Relaxed structures: ZnSnBi2

Shear strain was applied to ZnSnBi2 between [11-20] and [0001]. The strain is the decrease of the right angle between them, in hundredths of a radian. Indices refer to the conventional cell of the ordered crystal (R3m). Only the atoms relaxed in the strained cells.

ZnSnBi2 (R3m), +1.5% shear strain between [11-20] and [0001], relaxed in PBEsol (VASP):
4
Lattice="-2.2993 -0.0172 -3.9824 -2.2993 -0.0172 3.9824 2.3547 7.3925 1.3275" pbc="T T T"
Bi -2.263 3.358 -1.325
Bi -0.02 0.21 -0.003
Zn 0.038 3.039 0.003
Sn 0.042 6.282 2.652

ZnSnBi2 (R3m), +1.5% shear strain between [11-20] and [0001], relaxed in PBE (CP2K) (doubtful: the differences between the cells may be largely numerical noise or rounding):
4
Lattice="-2.3494 -0.0177 -4.0692 -2.3494 -0.0177 4.0692 2.406 7.5799 1.3564" pbc="T T T"
Bi -2.329 3.46 -1.36
Bi -0.001 0.2 0.004
Zn 0.018 3.117 -0.004
Sn 0.062 6.439 2.716

ZnSnBi2 (R3m), +3% shear strain between [11-20] and [0001], relaxed in PBEsol (VASP):
4
Lattice="-2.2993 -0.0344 -3.9824 -2.2993 -0.0344 3.9824 2.4101 7.4097 1.3275" pbc="T T T"
Bi -2.229 3.341 -1.326
Bi -0.037 0.21 -0.002
Zn 0.073 3.04 0.002
Sn 0.088 6.281 2.653

ZnSnBi2 (R3m), +3% shear strain between [11-20] and [0001], relaxed in PBE (CP2K) (doubtful: the differences between the cells may be largely numerical noise or rounding):
4
Lattice="-2.3494 -0.0353 -4.0692 -2.3494 -0.0353 4.0692 2.4626 7.5975 1.3564" pbc="T T T"
Bi -2.255 3.442 -1.361
Bi -0.062 0.201 0.006
Zn 0.101 3.116 -0.006
Sn 0.065 6.44 2.719

ZnSnBi2 (R3m), +4.5% shear strain between [11-20] and [0001], relaxed in PBEsol (VASP):
4
Lattice="-2.2993 -0.0517 -3.9824 -2.2993 -0.0517 3.9824 2.4654 7.4269 1.3275" pbc="T T T"
Bi -2.192 3.323 -1.326
Bi -0.058 0.211 -0.001
Zn 0.111 3.04 0.001
Sn 0.13 6.281 2.654

ZnSnBi2 (R3m), +4.5% shear strain between [11-20] and [0001], relaxed in PBE (CP2K) (doubtful: the differences between the cells may be largely numerical noise or rounding):
4
Lattice="-2.3494 -0.053 -4.0692 -2.3494 -0.053 4.0692 2.5192 7.6152 1.3564" pbc="T T T"
Bi -2.253 3.425 -1.322
Bi -0.043 0.2 -0.038
Zn 0.096 3.117 0.042
Sn 0.147 6.439 2.675
